Monoclinic Na4BaSrCd2Sb4 from first principles

This crystal was derived from K2SrCdSb2 (Pmc21) by replacing K by Na, then replacing 50% of the Sr by Ba in an ordered pattern.

We optimised the atoms and lattice with plane-wave PBEsol in our DFT code, keeping the symmetry. We then ran the hybrid HSE06 (VASP) on the result. For comparison we relaxed it with the machine-learned potential SevenNet-l3i5 and r2SCAN (our DFT code).

Computing times, on virtual CPUs of a shared Intel Xeon (Granite Rapids) server
Method | k-points | One run
PBEsol (our DFT code) | 5×3×3 | 56 s on 1 CPU
r2SCAN (our DFT code) | 5×3×3 | 2 min on 1 CPU
HSE06 (VASP) | 3×2×2 | not given
SevenNet-l3i5 | n/a | under 1 s on 1 CPU
One run is the wall time to compute the 12-atom cell from scratch, at fixed geometry with those k-points, plus any analysis of its bands, orbitals and charges, which differs between methods.

The crystal is monoclinic, Pm (No. 6), with a = 8.159 Å, b = 4.802 Å, c = 9.061 Å, β = 90.2°. Its sites are Na 1b (0.968, 1/2, 0.423), 1a (0.644, 0, 0.334), 1b (0.467, 1/2, 0.574), 1a (0.141, 0, 0.666); Ba 1a (0.508, 0, 0.940); Sr 1a (0.008, 0, 0.060); Cd 1b (0.852, 1/2, 0.815), 1b (0.353, 1/2, 0.189); Sb 1a (0.766, 0, 0.653), 1b (0.727, 1/2, 0.128), 1a (0.262, 0, 0.344), 1b (0.213, 1/2, 0.877).

Property | PBEsol | HSE06 | SevenNet-l3i5 | r2SCAN
Band gap (eV) | 0.11 | 0.78 | n/a | 0.52
Formation energy (eV/atom) | −0.618 | n/a | −0.630 | n/a
Volume per atom (Å³) | 29.58 | n/a | 30.96 | 30.51
Bulk modulus (GPa) | 31 | n/a | 26 | 31
Shear modulus (GPa) | 15 | n/a | 6 | 15
Debye temperature from elasticity (K) | 188 | n/a | 127 | 192

The PBEsol gap is so narrow that the bands may be crossed or inverted.

At 0 K, PBEsol finds no imaginary vibration at the zone centre.